Relaxed structures: KTaO3

Biaxial strain was applied to KTaO3 in the (110) plane. Positive strain is tensile. The atoms and the rest of the lattice relaxed, so that the only stress is the imposed one.

KTaO3 (Pm-3m), relaxed in HSE06 (VASP):
{"group": "Pm-3m", "cell": {"a": 3.988}, "sites": [["K", "1a", 0, 0, 0], ["O", "3c", 0, 0.5, 0.5], ["Ta", "1b", 0.5, 0.5, 0.5]]}

KTaO3 (Pm-3m), relaxed in WC (ABINIT):
{"group": "Pm-3m", "cell": {"a": 3.99}, "sites": [["K", "1a", 0, 0, 0], ["O", "3c", 0, 0.5, 0.5], ["Ta", "1b", 0.5, 0.5, 0.5]]}

KTaO3 (Pm-3m), -2% biaxial strain in the (110) plane, relaxed in HSE06 (VASP):
{"group": "Cmmm", "cell": {"a": 5.527, "b": 5.715, "c": 3.908}, "sites": [["K", "2d", 0, 0, 0.5], ["O", "2c", 0, 0.5, 0.5], ["O", "4e", 0.25, 0.25, 0], ["Ta", "2b", 0, 0.5, 0]]}

KTaO3 (Pm-3m), -2% biaxial strain in the (110) plane, relaxed in PBEsol (GPAW):
{"group": "Cmmm", "cell": {"a": 5.531, "b": 5.721, "c": 3.911}, "sites": [["K", "2d", 0, 0, 0.5], ["O", "2c", 0, 0.5, 0.5], ["O", "4e", 0.25, 0.25, 0], ["Ta", "2b", 0, 0.5, 0]]}

KTaO3 (Pm-3m), -2% biaxial strain in the (110) plane, relaxed in r2SCAN (VASP):
{"group": "Cmmm", "cell": {"a": 5.538, "b": 5.727, "c": 3.916}, "sites": [["K", "2d", 0, 0, 0.5], ["O", "2c", 0, 0.5, 0.5], ["O", "4e", 0.25, 0.25, 0], ["Ta", "2b", 0, 0.5, 0]]}

KTaO3 (Pm-3m), -1% biaxial strain in the (110) plane, relaxed in HSE06 (VASP):
{"group": "Cmmm", "cell": {"a": 5.583, "b": 5.677, "c": 3.948}, "sites": [["K", "2d", 0, 0, 0.5], ["O", "2c", 0, 0.5, 0.5], ["O", "4e", 0.25, 0.25, 0], ["Ta", "2b", 0, 0.5, 0]]}

KTaO3 (Pm-3m), -1% biaxial strain in the (110) plane, relaxed in PBEsol (GPAW):
{"group": "Cmmm", "cell": {"a": 5.587, "b": 5.682, "c": 3.951}, "sites": [["K", "2d", 0, 0, 0.5], ["O", "2c", 0, 0.5, 0.5], ["O", "4e", 0.25, 0.25, 0], ["Ta", "2b", 0, 0.5, 0]]}

KTaO3 (Pm-3m), -1% biaxial strain in the (110) plane, relaxed in r2SCAN (VASP):
{"group": "Cmmm", "cell": {"a": 5.595, "b": 5.689, "c": 3.956}, "sites": [["K", "2d", 0, 0, 0.5], ["O", "2c", 0, 0.5, 0.5], ["O", "4e", 0.25, 0.25, 0], ["Ta", "2b", 0, 0.5, 0]]}

KTaO3 (Pm-3m), +1% biaxial strain in the (110) plane, relaxed in HSE06 (VASP):
{"group": "Cmmm", "cell": {"a": 5.603, "b": 5.696, "c": 4.028}, "sites": [["K", "2b", 0, 0.5, 0], ["O", "2a", 0, 0, 0], ["O", "4f", 0.25, 0.25, 0.5], ["Ta", "2d", 0, 0, 0.5]]}

KTaO3 (Pm-3m), +1% biaxial strain in the (110) plane, relaxed in PBEsol (GPAW):
{"group": "Cmmm", "cell": {"a": 5.607, "b": 5.7, "c": 4.031}, "sites": [["K", "2b", 0, 0.5, 0], ["O", "2a", 0, 0, 0], ["O", "4f", 0.25, 0.25, 0.5], ["Ta", "2d", 0, 0, 0.5]]}

KTaO3 (Pm-3m), +1% biaxial strain in the (110) plane, relaxed in r2SCAN (VASP):
{"group": "Cmmm", "cell": {"a": 5.614, "b": 5.708, "c": 4.036}, "sites": [["K", "2b", 0, 0.5, 0], ["O", "2a", 0, 0, 0], ["O", "4f", 0.25, 0.25, 0.5], ["Ta", "2d", 0, 0, 0.5]]}

KTaO3 (Pm-3m), +2% biaxial strain in the (110) plane, relaxed in HSE06 (VASP):
{"group": "Cmmm", "cell": {"a": 5.568, "b": 5.752, "c": 4.068}, "sites": [["K", "2b", 0, 0.5, 0], ["O", "2a", 0, 0, 0], ["O", "4f", 0.25, 0.25, 0.5], ["Ta", "2d", 0, 0, 0.5]]}

KTaO3 (Pm-3m), +2% biaxial strain in the (110) plane, relaxed in PBEsol (GPAW):
{"group": "Cmmm", "cell": {"a": 5.571, "b": 5.757, "c": 4.071}, "sites": [["K", "2b", 0, 0.5, 0], ["O", "2a", 0, 0, 0], ["O", "4f", 0.25, 0.25, 0.5], ["Ta", "2d", 0, 0, 0.5]]}

KTaO3 (Pm-3m), +2% biaxial strain in the (110) plane, relaxed in r2SCAN (VASP):
{"group": "Cmmm", "cell": {"a": 5.579, "b": 5.764, "c": 4.076}, "sites": [["K", "2b", 0, 0.5, 0], ["O", "2a", 0, 0, 0], ["O", "4f", 0.25, 0.25, 0.5], ["Ta", "2d", 0, 0, 0.5]]}

KTaO3 (Pm-3m), +2% biaxial strain in the (110) plane, relaxed in WC (ABINIT):
{"group": "Cmmm", "cell": {"a": 5.569, "b": 5.755, "c": 4.07}, "sites": [["K", "2b", 0, 0.5, 0], ["O", "2a", 0, 0, 0], ["O", "4f", 0.25, 0.25, 0.5], ["Ta", "2d", 0, 0, 0.5]]}

KTaO3 (Pm-3m), +2% biaxial strain in the (110) plane, other dimensions held, relaxed in HSE06 (VASP):
{"group": "Cmmm", "cell": {"a": 5.64, "b": 5.752, "c": 4.068}, "sites": [["K", "2b", 0, 0.5, 0], ["O", "2a", 0, 0, 0], ["O", "4f", 0.25, 0.25, 0.5], ["Ta", "2d", 0, 0, 0.5]]}

KTaO3 (Pm-3m), +2% biaxial strain in the (110) plane, other dimensions held, relaxed in PBEsol (GPAW):
{"group": "Cmmm", "cell": {"a": 5.644, "b": 5.757, "c": 4.071}, "sites": [["K", "2b", 0, 0.5, 0], ["O", "2a", 0, 0, 0], ["O", "4f", 0.25, 0.25, 0.5], ["Ta", "2d", 0, 0, 0.5]]}

KTaO3 (Pm-3m), +2% biaxial strain in the (110) plane, other dimensions held, relaxed in r2SCAN (VASP):
{"group": "Cmmm", "cell": {"a": 5.651, "b": 5.764, "c": 4.076}, "sites": [["K", "2b", 0, 0.5, 0], ["O", "2a", 0, 0, 0], ["O", "4f", 0.25, 0.25, 0.5], ["Ta", "2d", 0, 0, 0.5]]}
